LiFeF6 (P312)

LiFeF6 was modelled from LiRuF6 (P312) by replacing Ru by Fe.

Method
HSE06: hybrid DFT (our DFT code), gave the structure
r2SCAN: meta-GGA DFT (our DFT code), relaxed for itself
r2SCAN+SOC: meta-GGA DFT (VASP), at the HSE06 geometry
PBEsol+U: local-orbital DFT (SIESTA; U = 4.5 eV on Fe 3d), relaxed for itself

Computing times, on virtual CPUs of a shared AMD EPYC server
Method | k-points | One run
HSE06 (our DFT code) | 6×6×5 | 82 s on 2 CPUs
r2SCAN (our DFT code) | 6×6×5 | 40 s on 1 CPU
PBEsol+U (SIESTA) | 6×6×5 | not given
r2SCAN+SOC (VASP) | 6×6×5 | not given
r2SCAN (GPAW) | 6×6×5 | not given
DD-PBE0 (VASP) | 3×3×3 | not given
One run is the wall time to compute the 8-atom cell from scratch, at fixed geometry with those k-points, plus any analysis of its bands, orbitals and charges, which differs between methods. One run of DD-PBE0 (VASP) leaves out the run for its permittivity.

Bulk LiFeF6 was computed with parallel spins. At its relaxed geometry under PBEsol, the lower of two antiparallel starts ends within 15 meV per magnetic atom, so the true order is left open.

Structure
Trigonal, P312 (No. 149), with a = 4.848 Å, c = 4.530 Å
Li 1a (0, 0, 0)
F 6l (0.0444, 0.3707, 0.277)
Fe 1d (1/3, 2/3, 1/2)

Li has 6 F at 2.11 Å; Fe has 6 F at 1.74 Å.

Stability
At 0 K, HSE06 finds no imaginary vibration at the zone centre.

Properties
Property | HSE06 | r2SCAN | r2SCAN+SOC | PBEsol+U
Band gap (eV) | 4.01 | 2.20 | 2.11 | n/a
Formation energy (eV/atom) | −2.094 | −2.312 | n/a | n/a
Spin moment per atom (μB) | 0.38 | 0.38 | 0.37 | 0.38
Volume per atom (Å³) | 11.52 | 10.91 | n/a | 11.25
Highest TO phonon at Γ (cm⁻¹) | 688 | 683 | n/a | 669

The machine-learned potential MACE-MPA-0 disagrees on the volume per atom, giving 12.55 Å³. The hybrid DD-PBE0 in the program VASP disagrees on the band gap, giving 5.15 eV. PBEsol+DMFT in the program w2dynamics has no result, as its Monte Carlo chains stayed in different states.